Relaxed structures: PtI2

Films of PtI2 with (001) faces were cut to different thicknesses. Each has the bulk's composition, and bare surfaces. The in-plane lattice was held at the bulk's, and all atoms relaxed.

PtI2 (P21/c), relaxed in PBEsol:
{"group": "P2_1/c", "cell": {"a": 6.738, "b": 8.536, "c": 6.871, "beta": 104.92}, "sites": [["I", "4e", 0.0137, 0.0867, 0.7719], ["I", "4e", 0.459, 0.6654, 0.2471], ["Pt", "4e", 0.2371, 0.6273, 0.5034]]}

The (001) surface of PtI2 (P21/c), 6.8 Å film, relaxed in PBEsol:
12
Lattice="6.7366 0 0 0 8.5344 0 0 0 19.5563" pbc="T T F"
I 1.899 1.948 6.231
I 5.34 0.96 6.983
Pt 3.007 0.705 8.2
Pt 0.139 8.199 8.711
I 1.368 6.06 9.567
I 4.517 7.732 9.747
I 5.004 3.465 9.809
I 1.417 1.792 9.99
Pt 2.646 3.931 10.845
Pt 6.514 4.972 11.356
I 4.181 5.227 12.573
I 0.886 6.215 13.325

The (001) surface of PtI2 (P21/c), 10.2 Å film, relaxed in PBEsol:
18
Lattice="6.7366 0 0 0 8.5344 0 0 0 22.9514" pbc="T T F"
I 1.779 2.303 6.41
I 5.234 1.159 7.012
Pt 2.855 0.706 8.134
Pt 6.723 8.142 8.507
I 4.343 7.52 9.43
I 1.001 5.992 9.564
I 4.699 3.609 9.898
I 1.355 1.431 10.143
Pt 5.932 5.412 11.382
Pt 2.798 3.122 11.57
I 0.639 7.104 12.809
I 4.032 4.926 13.054
I 0.993 2.543 13.387
I 4.388 1.014 13.521
Pt 2.008 0.393 14.444
Pt 5.875 7.828 14.818
I 3.497 7.375 15.94
I 0.215 6.231 16.541

The (001) surface of PtI2 (P21/c), 13.6 Å film, relaxed in PBEsol:
24
Lattice="6.7366 0 0 0 8.5344 0 0 0 26.3466" pbc="T T F"
I 1.856 2.221 6.452
I 5.313 1.088 7.079
Pt 2.929 0.636 8.186
Pt 0.065 8.081 8.595
I 4.413 7.452 9.489
I 1.12 5.986 9.727
I 4.863 3.563 9.971
I 1.422 1.387 10.184
Pt 2.831 3.188 11.517
Pt 5.984 5.416 11.469
I 3.989 4.983 13.062
I 0.279 7.206 13.068
I 3.951 0.716 13.285
I 0.924 2.939 13.278
Pt 5.109 7.455 14.829
Pt 1.956 1.149 14.877
I 6.518 5.654 16.163
I 3.077 7.83 16.376
I 0.084 1.719 16.619
I 3.527 3.184 16.858
Pt 1.138 3.814 17.752
Pt 5.012 4.903 18.16
I 2.628 5.356 19.267
I 6.084 6.488 19.895
